Relaxed structures: Sr2PtPd3Si4

One point defect at a time was put into Sr2PtPd3Si4: Pd vacancy (4-fold site); N interstitial. The perfect cell has 30 atoms. Its lattice was held, and the atoms relaxed.

A neutral Pd vacancy (4-fold site) in Sr2PtPd3Si4 (C222), 30-atom cell, relaxed in r2SCAN:
{"group": "C222", "cell": {"a": 6.042, "b": 18.124, "c": 10.134}, "sites": [["Pd", "4g", 0, 0.3304, 0], ["Pd", "4k", 0.25, 0.25, 0.3873], ["Pd", "8l", 0.2499, 0.4196, 0.6321], ["Pt", "2b", 0, 0.5, 0], ["Pt", "4g", 0, 0.1691, 0], ["Si", "2c", 0, 0.5, 0.5], ["Si", "2d", 0, 0, 0.5], ["Si", "4h", 0, 0.1603, 0.5], ["Si", "4h", 0, 0.3401, 0.5], ["Si", "4k", 0.25, 0.25, 0.1321], ["Si", "8l", 0.2493, 0.0854, 0.8854], ["Sr", "4k", 0.25, 0.25, 0.7385], ["Sr", "8l", 0.2469, 0.0827, 0.247]]}

A neutral Pd vacancy (4-fold site) in Sr2PtPd3Si4 (C222), 30-atom cell, relaxed in PBEsol:
{"group": "C222", "cell": {"a": 5.985, "b": 17.925, "c": 10.077}, "sites": [["Pd", "4g", 0, 0.3319, 0], ["Pd", "4k", 0.25, 0.25, 0.3844], ["Pd", "8l", 0.2495, 0.0807, 0.6329], ["Pt", "2b", 0, 0.5, 0], ["Pt", "4g", 0, 0.1703, 0], ["Si", "2c", 0, 0.5, 0.5], ["Si", "2d", 0, 0, 0.5], ["Si", "4h", 0, 0.1614, 0.5], ["Si", "4h", 0, 0.3391, 0.5], ["Si", "4k", 0.25, 0.25, 0.1342], ["Si", "8l", 0.246, 0.0847, 0.8835], ["Sr", "4k", 0.25, 0.25, 0.7391], ["Sr", "8l", 0.2483, 0.0828, 0.2481]]}

A neutral N interstitial in Sr2PtPd3Si4 (C222), 30-atom cell, relaxed in r2SCAN:
31
Lattice="-4.2727 -4.2727 0 -8.5441 4.2714 0 0 0 -10.1337" pbc="T T T"
Pd -8.52 -0.067 -10.059
Pd -4.144 -0.061 -10.124
Pt -10.677 2.098 -10.058
Pd -4.35 -4.035 -10.031
Pt -6.121 1.991 -10.03
Si -10.731 -0.108 -8.978
Si -6.327 -0.059 -8.822
Si -2.11 0.012 -8.812
Sr -4.28 -2.064 -7.562
Sr -8.511 2.104 -7.576
Sr -4.13 2.052 -7.563
Pd -10.652 -0.053 -6.535
Pd -6.371 -0.017 -6.257
Pd -2.079 -0.031 -6.245
Si -4.139 -4.056 -5.193
Si -8.604 -0.172 -5.165
Si -10.789 2.004 -5.169
Si -6.13 2.188 -5.189
Si -6.334 -2.15 -4.992
Si -4.223 0.018 -4.993
Pd -8.482 2.135 -4.39
Pd -8.455 -2.143 -3.73
Pd -4.219 -2.104 -3.736
Sr -1.884 -0.184 -2.592
Sr -6.523 0.191 -2.589
Sr -10.674 -0.056 -2.514
N -8.267 2.401 -2.338
Si -8.393 -2.203 -1.305
Si -4.289 -2.052 -1.314
Si -8.397 2.218 -0.704
Pt -6.391 -2.089 -0.005

A neutral N interstitial in Sr2PtPd3Si4 (C222), 30-atom cell, relaxed in PBEsol:
31
Lattice="-4.2318 -4.2318 0 -8.4535 4.2217 0 0 0 -10.0775" pbc="T T T"
Pd -4.103 -0.065 -10.067
Pd -4.314 -3.992 -9.976
Pd -8.419 -0.085 -10.001
Pt -6.05 1.962 -9.973
Pt -10.573 2.077 -9.997
Si -10.619 -0.115 -8.913
Si -6.256 -0.067 -8.737
Si -2.094 0.019 -8.733
Sr -4.23 -2.057 -7.511
Sr -4.098 2.036 -7.509
Sr -8.42 2.079 -7.534
Pd -10.54 -0.052 -6.499
Pd -6.297 -0.027 -6.242
Pd -2.064 -0.025 -6.234
Si -4.11 -4.05 -5.172
Si -10.655 1.993 -5.15
Si -6.101 2.155 -5.169
Si -8.501 -0.151 -5.149
Si -6.273 -2.133 -4.97
Si -4.177 0.008 -4.972
Pd -8.395 2.109 -4.317
Pd -8.38 -2.12 -3.729
Pd -4.171 -2.097 -3.73
Sr -1.874 -0.176 -2.574
Sr -6.45 0.177 -2.574
Sr -10.557 -0.056 -2.497
N -8.183 2.369 -2.323
Si -8.308 -2.195 -1.33
Si -4.249 -2.032 -1.333
Si -8.304 2.193 -0.682
Pt -6.33 -2.071 -0.004
